Relaxed structures: NbSe2

Superlattices of NbSe2 and NbS2 were built with (0001) interfaces. Each has n planes of Se and then n of S, and n was varied. Each stands free: its atoms and lattice relaxed, so the two kinds of layer share one in-plane lattice. The two pure crystals are given unstrained, in the same structure.

NbSeS (P3m1), 1 + 1 superlattice, relaxed in r2SCAN+D3(BJ) (VASP):
{"group": "P3m1", "cell": {"a": 3.424, "c": 6.053}, "sites": [["Nb", "1a", 0, 0, 0.0109], ["S", "1b", "1/3", "2/3", 0.2563], ["Se", "1c", "2/3", "1/3", 0.7327]]}

NbSeS (P3m1), 1 + 1 superlattice, relaxed in rev-vdW-DF2 (VASP):
{"group": "P3m1", "cell": {"a": 3.401, "c": 6.043}, "sites": [["Nb", "1a", 0, 0, 0.0113], ["S", "1b", "1/3", "2/3", 0.2618], ["Se", "1c", "2/3", "1/3", 0.7269]]}

NbSeS (P-3m1), 2 + 2 superlattice, relaxed in r2SCAN+D3(BJ) (VASP):
{"group": "P-3m1", "cell": {"a": 3.425, "c": 12.139}, "sites": [["Nb", "2c", 0, 0, 0.2374], ["S", "2d", "1/3", "2/3", 0.8848], ["Se", "2d", "1/3", "2/3", 0.3762]]}

NbSeS (P-3m1), 2 + 2 superlattice, relaxed in rev-vdW-DF2 (VASP):
{"group": "P-3m1", "cell": {"a": 3.401, "c": 12.131}, "sites": [["Nb", "2c", 0, 0, 0.2368], ["S", "2d", "1/3", "2/3", 0.8878], ["Se", "2d", "1/3", "2/3", 0.3785]]}

NbSeS (P3m1), 3 + 3 superlattice, relaxed in r2SCAN+D3(BJ) (VASP):
{"group": "P3m1", "cell": {"a": 3.421, "c": 18.225}, "sites": [["Nb", "1a", 0, 0, 0.0113], ["Nb", "1a", 0, 0, 0.3296], ["Nb", "1a", 0, 0, 0.6627], ["S", "1b", "1/3", "2/3", 0.0928], ["S", "1b", "1/3", "2/3", 0.4122], ["S", "1c", "2/3", "1/3", 0.2472], ["Se", "1b", "1/3", "2/3", 0.7545], ["Se", "1c", "2/3", "1/3", 0.5709], ["Se", "1c", "2/3", "1/3", 0.9189]]}

NbSeS (P3m1), 3 + 3 superlattice, relaxed in rev-vdW-DF2 (VASP):
{"group": "P3m1", "cell": {"a": 3.401, "c": 18.203}, "sites": [["Nb", "1a", 0, 0, 0.0118], ["Nb", "1a", 0, 0, 0.3296], ["Nb", "1a", 0, 0, 0.6624], ["S", "1b", "1/3", "2/3", 0.0949], ["S", "1b", "1/3", "2/3", 0.4136], ["S", "1c", "2/3", "1/3", 0.2456], ["Se", "1b", "1/3", "2/3", 0.7559], ["Se", "1c", "2/3", "1/3", 0.5688], ["Se", "1c", "2/3", "1/3", 0.9175]]}

NbSeS (P-3m1), 4 + 4 superlattice, relaxed in r2SCAN+D3(BJ) (VASP):
{"group": "P-3m1", "cell": {"a": 3.421, "c": 24.32}, "sites": [["Nb", "1a", 0, 0, 0], ["Nb", "1b", 0, 0, 0.5], ["Nb", "2c", 0, 0, 0.2386], ["S", "2d", "1/3", "2/3", 0.0618], ["S", "2d", "1/3", "2/3", 0.8225], ["Se", "2d", "1/3", "2/3", 0.3079], ["Se", "2d", "1/3", "2/3", 0.5688]]}

NbSeS (P-3m1), 4 + 4 superlattice, relaxed in rev-vdW-DF2 (VASP):
{"group": "P-3m1", "cell": {"a": 3.399, "c": 24.322}, "sites": [["Nb", "1a", 0, 0, 0], ["Nb", "1b", 0, 0, 0.5], ["Nb", "2c", 0, 0, 0.2381], ["S", "2d", "1/3", "2/3", 0.0629], ["S", "2d", "1/3", "2/3", 0.8243], ["Se", "2d", "1/3", "2/3", 0.3087], ["Se", "2d", "1/3", "2/3", 0.5702]]}
